Relaxed structures: PtTe2

In PtTe2, every Te atom was replaced by S or Se. Each began in the structure of PtTe2, and the atoms and the lattice relaxed within its symmetry.

PtTe2 (P-3m1), relaxed in PBE+D3(BJ) (GPAW):
{"group": "P-3m1", "cell": {"a": 4.048, "c": 5.052}, "sites": [["Pt", "1a", 0, 0, 0], ["Te", "2d", "1/3", "2/3", 0.268]]}
